Magnetic moments of Mg17Ho2Co4 (I-42m)

The starting structure is that of Mg17Ce2Ru4 (I-42m), with Ce replaced by Ho, and Ru replaced by Co.

Method
VASP relaxed the atoms and the lattice in PBE, with PBE PAW potentials (Mg, Co, Ho_3), a 520 eV cutoff, Gaussian smearing of 0.1 eV and 4×4×4 k-points along the computed cell's own vectors. The spins are collinear and spin–orbit coupling is left out, so no moment has an orbital part. An atom's moment is the part within a sphere round it, so the atoms' moments needn't add up to the cell's.

Computing times, on virtual CPUs of a shared Intel Xeon server
Method | k-points | Work | Runs | Total CPU time
PBE (VASP) | 4×4×4 | 1 cell of 23 atoms, relaxed | 4 | 3.7 h
A total includes any relaxation, mostly from another method's geometry, and further runs for band edges, spin states, other properties or references, whose cells and meshes can differ.

The 4f electrons of Ho are frozen in the core, as in Ho³⁺, so no computed moment includes theirs. By Hund's rules the free ion has 10 μB, from spin and orbit together, and a crystal's field can lower that. The PBE formation energy is against the pure elements, each relaxed by the same method, and has no fitted corrections. In a test on known compounds, such values lay typically 0.05 eV per atom from measured enthalpies, and over 0.18 in one case of ten. It doesn't show whether the crystal is stable against other compounds.

Results
Net spin moment of the 23-atom cell, without the 4f electrons of Ho: PBE gives 0.00 μB
Formation energy: PBE gives 0.011 eV/atom
Volume: PBE gives 20.81 Å³ per atom

In PBE the state given has no atom with a moment of 0.1 μB or more, and no gap or one of under 0.1 eV. Its spins started with sizes of 2.5 μB on Co. The crystal was first relaxed from a start with parallel spins, and two other patterns of signs were then tried at that geometry. Both ended with much the same moments as the first. An order that wasn't tried may lie lower. The relaxation kept the symmetry of the atoms and their starting spins. Any distortions of under 0.02 Å were then averaged out.

Structure
The crystal is tetragonal, I-42m (No. 121), with a = 9.861 Å, c = 9.846 Å. These and the sites are of the conventional cell, and the computed one has 23 atoms.

Element | Site | Position | Spin moment in PBE, without the 4f electrons of Ho (μB)
Mg | 2a | 0, 0, 0 | 0.00
Mg | 8g | 0.2015, 1/2, 0 | 0.00
Mg | 8i | 0.2169, 0.2169, 0.0743 | 0.00
Mg | 16j | 0.0518, 0.7052, 0.1875 | 0.00
Co | 8i | 0.1829, 0.1829, 0.3353 | 0.00
Ho | 4e | 0, 0, 0.3308 | 0.00